B3Ta3N8 (P-6)

B3Ta3N8 was derived from B3V3N8 (P-6; itself made from Si3N4 by substitution) by replacing V by Ta.

The geometry is from PBEsol (VASP, 520 eV cutoff) under symmetry constraints. Single-point runs followed with r2SCAN (VASP). Values from the machine-learned potential PET-OMAD-S follow a separate relaxation.

Computing times, on virtual CPUs of a shared server
Method | k-points | Work | Runs | Total CPU time
PBEsol (VASP) | 5×5×11 | 5 cells of 14 atoms, relaxed | 40 | 65 min
r2SCAN (VASP) | 5×5×11 | 2 cells of 14 atoms, fixed geometry | 7 | 20 min
PET-OMAD-S | n/a | 5 cells of 14 atoms, relaxed, some with phonons and elastic constants | 182 | 1.4 min
This crystal was computed as one of a series. A total includes any relaxation, mostly from another method's geometry, and further runs for band edges, spin states, other properties or references, whose cells and meshes can differ.

A machine-learned potential finds that this structure, once disturbed, distorts and gains at least 251 meV per atom.

{"space_group": "P-6 (No. 174)", "abc_angstrom": [7.61, 7.61, 3.112], "angles": [90, 90, 120], "sites": [["B", "3k", 0.1984, 0.4439, 0.5], ["N", "1d", 0.3333, 0.6667, 0.5], ["N", "1e", 0.6667, 0.3333, 0], ["N", "3k", 0.2962, 0.3093, 0.5], ["N", "3j", 0.0627, 0.3625, 0], ["Ta", "3j", 0.3712, 0.2152, 0]]}

Ta has 4 N at 1.90 to 1.96 Å; B has 4 N at 1.48 to 1.80 Å.

At 0 K, PET-OMAD-S finds it unstable, with imaginary vibration at the zone centre (down to 361i cm⁻¹).

Property | PBEsol | PET-OMAD-S | r2SCAN
Band gap (eV) | 1.23 | n/a | 1.55
Formation energy (eV/atom) | −0.671 | −0.681 | n/a
Volume per atom (Å³) | 11.15 | 11.03 | n/a
Harmonic-mean electron mass (m_e) | 1.048 | n/a | 1.044
Harmonic-mean hole mass (m_e) | 1.22 | n/a | n/a

In PBEsol the gap is indirect; the valence edge is mainly N p; the conduction edge is mainly Ta d.